Relaxed structures: Pt4SSe6Te

One point defect at a time was put into Pt4SSe6Te: Se vacancy (site 4 of 6); Pt vacancy (site 3 of 4). The perfect cell has 24 atoms. Its lattice was held, and the atoms relaxed.

Pt4SSe6Te (Cm), relaxed in r2SCAN+rVV10:
{"group": "Cm", "cell": {"a": 21.938, "b": 3.751, "c": 6.491, "beta": 107.11}, "sites": [["Pt", "2a", 0.2537, 0.5, 0.7538], ["Pt", "2a", 0.2544, 0, 0.2544], ["Pt", "2a", 0.4934, 0, 0.501], ["Pt", "2a", 0.4946, 0.5, 0.9868], ["S", "2a", 0.4353, 0.5, 0.6029], ["Se", "2a", 0.0567, 0.5, 0.8889], ["Se", "2a", 0.1922, 0, 0.8606], ["Se", "2a", 0.1929, 0.5, 0.3584], ["Se", "2a", 0.3155, 0.5, 0.1478], ["Se", "2a", 0.3155, 0, 0.6495], ["Se", "2a", 0.434, 0, 0.1003], ["Te", "2a", 0.0621, 0, 0.3956]]}

Pt4SSe6Te (Cm), relaxed in rVV10:
{"group": "Cm", "cell": {"a": 21.68, "b": 3.845, "c": 6.651, "beta": 107.75}, "sites": [["Pt", "2a", 0.0044, 0, 0.0127], ["Pt", "2a", 0.0059, 0.5, 0.4976], ["Pt", "2a", 0.2467, 0.5, 0.7467], ["Pt", "2a", 0.2474, 0, 0.2472], ["S", "2a", 0.0654, 0, 0.3971], ["Se", "2a", 0.0672, 0.5, 0.9014], ["Se", "2a", 0.1835, 0.5, 0.3494], ["Se", "2a", 0.1836, 0, 0.8513], ["Se", "2a", 0.31, 0, 0.6445], ["Se", "2a", 0.3109, 0.5, 0.1423], ["Se", "2a", 0.4401, 0, 0.1079], ["Te", "2a", 0.4356, 0.5, 0.6019]]}

A neutral Se vacancy (site 4 of 6) in Pt4SSe6Te (Cm), 24-atom cell, relaxed in r2SCAN+rVV10:
23
Lattice="-1.7361 3.751 6.2548 1.7361 3.751 -6.2548 -9.2387 -1.8755 -5.9129" pbc="T T T"
Pt -8.22 3.748 -8.965
S -7.379 1.847 -7.619
Se -2.482 1.884 -6.302
Pt -9.048 1.903 -5.931
Se -5.253 3.759 -5.905
Se -8.203 -0.001 -4.565
Pt -4.281 1.878 -4.542
Se -8.135 3.75 -4.454
Te -0.059 3.729 -4.516
Pt -4.269 5.627 -4.538
Se -3.333 0.01 -3.136
Se -3.308 3.744 -3.138
Se -6.114 1.898 -2.822
Se -6.107 5.608 -2.827
Pt -9.929 3.749 -2.656
Pt -5.189 0.002 -1.425
S -9.113 1.899 -1.365
Pt -5.16 3.753 -1.419
Se -0.822 5.625 -1.363
Se -4.201 1.872 -0.05
Pt -10.781 1.843 0.325
Se -6.972 3.746 0.333
Te -1.8 3.769 1.737

A neutral Se vacancy (site 4 of 6) in Pt4SSe6Te (Cm), 24-atom cell, relaxed in rVV10:
23
Lattice="-1.7791 3.8447 6.4086 1.7791 3.8447 -6.4086 -9.0637 -1.9223 -5.9462" pbc="T T T"
Pt -8.069 3.842 -9.083
S -7.229 1.885 -7.707
Se -2.32 1.928 -6.393
Pt -8.919 1.944 -5.987
Se -5.134 3.852 -5.978
Se -8.06 -0.001 -4.592
Pt -4.146 1.925 -4.586
Te -0.073 3.819 -4.632
Pt -4.138 5.767 -4.582
Se -7.969 3.842 -4.466
Se -3.187 0.008 -3.153
Se -3.16 3.839 -3.152
Se -6.013 1.95 -2.824
Se -6.008 5.745 -2.828
Pt -9.82 3.844 -2.612
Pt -5.074 0.002 -1.393
Pt -5.046 3.847 -1.387
Se -0.877 5.766 -1.403
S -9.005 1.954 -1.299
Se -4.08 1.921 0.015
Pt -10.693 1.896 0.424
Se -6.897 3.84 0.412
Te -1.858 3.867 1.774

A neutral Pt vacancy (site 3 of 4) in Pt4SSe6Te (Cm), 24-atom cell, relaxed in r2SCAN+rVV10:
23
Lattice="-1.7361 3.751 6.2548 1.7361 3.751 -6.2548 -9.2387 -1.8755 -5.9129" pbc="T T T"
Pt -8.343 -0.006 -8.965
Pt -8.355 3.753 -8.98
S -7.402 1.871 -7.652
Se -2.308 1.826 -6.221
Pt -9.201 1.866 -5.963
Se -5.183 3.751 -5.859
Se -8.288 0.016 -4.515
Pt -4.17 1.878 -4.517
Se -8.208 3.724 -4.499
Te -0.154 3.74 -4.543
Pt -4.177 5.627 -4.515
Se -3.13 0.001 -3.181
Se -3.247 3.752 -3.128
Se -6.026 1.933 -2.823
Se -6.013 5.603 -2.794
S -9.187 1.872 -1.424
Se -0.955 1.872 -1.386
Pt -5.048 3.753 -1.391
Se -0.919 5.627 -1.369
Se -4.054 1.916 0.027
Pt -10.907 1.877 0.302
Se -6.861 3.756 0.354
Te -2.086 3.758 1.672

A neutral Pt vacancy (site 3 of 4) in Pt4SSe6Te (Cm), 24-atom cell, relaxed in rVV10:
23
Lattice="-1.7791 3.8447 6.4086 1.7791 3.8447 -6.4086 -9.0637 -1.9223 -5.9462" pbc="T T T"
Pt -8.109 -0.004 -9.055
Pt -8.113 3.846 -9.075
S -7.155 1.906 -7.721
Se -2.227 1.879 -6.339
Pt -8.987 1.908 -5.996
Se -5.136 3.846 -5.946
Pt -4.113 1.927 -4.581
Te -0.096 3.833 -4.639
Pt -4.118 5.766 -4.578
Se -8.068 0.013 -4.516
Se -7.955 3.814 -4.493
Se -3.077 0.001 -3.206
Se -3.166 3.843 -3.156
Se -6.002 1.988 -2.847
Se -5.972 5.755 -2.799
Se -0.967 1.929 -1.415
Pt -5.011 3.846 -1.379
Se -0.894 5.765 -1.393
S -9.002 1.923 -1.337
Se -4.029 1.938 0.046
Pt -10.746 1.928 0.421
Se -6.856 3.852 0.411
Te -2.051 3.859 1.736
